Relaxed structures: PbAl2TiO6

In PbAl2TiO6, every Ti atom was replaced by Zr or Hf. Each began in the structure of PbAl2TiO6, and the atoms and the lattice relaxed within its symmetry.

PbAl2HfO6 (R32), unstable to distortion according to a learned potential, relaxed in PBE (VASP):
{"group": "R32", "cell": {"a": 5.336, "c": 13.048}, "sites": [["Al", "6c", 0, 0, 0.2466], ["Hf", "3a", 0, 0, 0], ["O", "9d", 0, 0.3845, 0], ["O", "9e", 0, 0.5482, 0.5], ["Pb", "3b", 0, 0, 0.5]]}

PbAl2ZrO6 (R32), held on the lattice of PbAl2TiO6, relaxed in PBE (VASP):
{"group": "R32", "cell": {"a": 5.276, "c": 13.249}, "sites": [["Al", "6c", 0, 0, 0.2461], ["O", "9d", 0, 0.3905, 0], ["O", "9e", 0, 0.5439, 0.5], ["Pb", "3b", 0, 0, 0.5], ["Zr", "3a", 0, 0, 0]]}
